Relaxed structures: Ti2GeSi3

In Ti2GeSi3, a fraction x of the Si atoms was replaced by Ni. Every composition used one cell of 12 atoms with 6 of these sites, and the atoms and the lattice relaxed.

Ti2GeNiSi2 (C2), relaxed in PBEsol:
{"group": "C2", "cell": {"a": 4.793, "b": 8.039, "c": 4.868, "beta": 117.0}, "sites": [["Ge", "2a", 0, 0.8237, 0], ["Ni", "2a", 0, 0.1397, 0], ["Si", "2b", 0, 0.5992, 0.5], ["Si", "2b", 0, 0.9355, 0.5], ["Ti", "2a", 0, 0.4906, 0], ["Ti", "2b", 0, 0.2613, 0.5]]}

Ti2GeNi3 (C2), relaxed in PBEsol:
{"group": "C2", "cell": {"a": 4.354, "b": 8.239, "c": 4.297, "beta": 102.33}, "sites": [["Ge", "2a", 0, 0.8011, 0], ["Ni", "2a", 0, 0.1305, 0], ["Ni", "2b", 0, 0.6188, 0.5], ["Ni", "2b", 0, 0.9482, 0.5], ["Ti", "2a", 0, 0.4815, 0], ["Ti", "2b", 0, 0.27, 0.5]]}
